Computed properties of YGaAlN3 (Amm2)

YGaAlN3 was built from YScAlN3 (Amm2; itself made from ScN by substitution) by replacing Sc by Ga.

Method
We optimised the atoms and lattice with plane-wave PBEsol in VASP, keeping the symmetry.

Computing times, on virtual CPUs of a shared server
Method | k-points | One run
PBEsol (VASP) | 6×6×6 | 2.8 min on 4 CPUs
LAK (VASP) | 6×6×6 | 5.5 min on 2 CPUs
One run is the wall time to compute the 12-atom cell from scratch, at fixed geometry with those k-points, plus any analysis of its bands, orbitals and charges, which differs between methods.

A machine-learned potential finds that this structure, once disturbed, distorts and gains at least 159 meV per atom.

Structure
The crystal is orthorhombic (Amm2). Its primitive cell in extended XYZ format, in Å:
12
Lattice="4.3493 0 0 0 2.2423 7.0737 0 -2.2423 7.0737" pbc="T T T"
N 2.175 0 4.57
N 0 0 11.376
N 2.175 0 9.429
N 0 0 7.478
N 0 0 2.343
N 2.175 0 0.194
Al 0 0 0.438
Al 0 0 9.421
Ga 0 0 4.333
Ga 2.175 0 2.346
Y 2.175 0 7.073
Y 2.175 0 11.736

Y has 6 N at 2.20 to 2.60 Å.

Properties
Property | PBEsol
Formation energy (eV/atom) | −0.847
Volume per atom (Å³) | 11.50

It has no band gap in PBEsol. The machine-learned potential PET-OMat-S has no result, as it relaxes the crystal to another structure.